Trigonal In2SSe2 from first principles

The starting structure is that of In2Se3 (C2/m), with 1/3 of the Se replaced by S in one ordered arrangement.

Method
VASP relaxed the cell in r2SCAN+D3(BJ), with PBE PAW potentials (S, Se, In_d), a 450 eV cutoff, Gaussian smearing of 0.02 eV. That geometry also served for the hybrid HSE06 (PySCF). A copy was also relaxed with PBE+D3(BJ) (VASP).

Computing times, on virtual CPUs of a shared server
Method | k-points | One run
r2SCAN+D3(BJ) (VASP) | 8×8×3 | not given
PBE+D3(BJ) (VASP) | 8×8×3 | not given
mBJ (VASP) | 8×8×3 | not given
HSE06 (PySCF) | 4×4×2 | 34 min on 1 CPU
One run is the wall time to compute the 5-atom cell from scratch, at fixed geometry with those k-points, plus any analysis of its bands, orbitals and charges, which differs between methods.

A machine-learned potential finds that this structure, once disturbed, distorts and gains at least 12 meV per atom. The formation energy's elemental references include the S8 molecule.

Properties
Band gap (eV): r2SCAN+D3(BJ) gives 0.51, HSE06 gives 0.75, PBE+D3(BJ) gives 0.06
Formation energy (eV/atom): r2SCAN+D3(BJ) gives −0.688, PBE+D3(BJ) gives −0.517
Volume per atom (Å³): r2SCAN+D3(BJ) gives 24.84, PBE+D3(BJ) gives 24.63
Bulk modulus (GPa): PBE+D3(BJ) gives 34
Harmonic-mean electron mass (m_e): r2SCAN+D3(BJ) gives 0.284
Shear modulus (GPa): PBE+D3(BJ) gives 15

In r2SCAN+D3(BJ) the gap is indirect; the valence edge is mainly Se p; the conduction edge is mainly In s and Se p.

Stability
At 0 K, PBE+D3(BJ) finds it unstable, with imaginary vibration at the zone centre (down to 116i cm⁻¹).

Structure
The crystal is trigonal (P-3m1). Its primitive cell in POSCAR format:
In2SSe2
1.0
1.9524 -3.3817 0
3.9048 0 0
-0.0001 0 9.407
S Se In
1 2 2
Direct
0 0 0
0.6667 0.6667 0.3301
0.3333 0.3333 0.6699
0.6667 0.6667 0.813
0.3333 0.3333 0.187

In has 3 S at 2.86 and 3 Se at 2.63 Å.